Relaxed structures: LiGaO2

The Li and Ga atoms of LiGaO2 were arranged in different patterns on the sites that they share. All patterns used one cell of 16 atoms with 8 of these sites, and the atoms and the lattice relaxed.

LiGaO2 (Imma), relaxed in PBEsol (ABINIT):
{"group": "Imma", "cell": {"a": 5.698, "b": 8.409, "c": 5.697}, "sites": [["Ga", "4a", 0, 0, 0], ["Ga", "4c", 0.25, 0.25, 0.25], ["Li", "4b", 0, 0, 0.5], ["Li", "4d", 0.25, 0.25, 0.75], ["O", "4e", 0, 0.25, 0.4763], ["O", "4e", 0, 0.25, 0.9991], ["O", "8g", 0.25, 0.0089, 0.25]]}

LiGaO2 (Fd-3m), relaxed in PBEsol (ABINIT):
{"group": "Fd-3m", "origin": 2, "cell": {"a": 8.254}, "sites": [["Ga", "16c", 0, 0, 0], ["Li", "16d", 0, 0, 0.5], ["O", "32e", 0.0076, 0.0076, 0.2424]]}
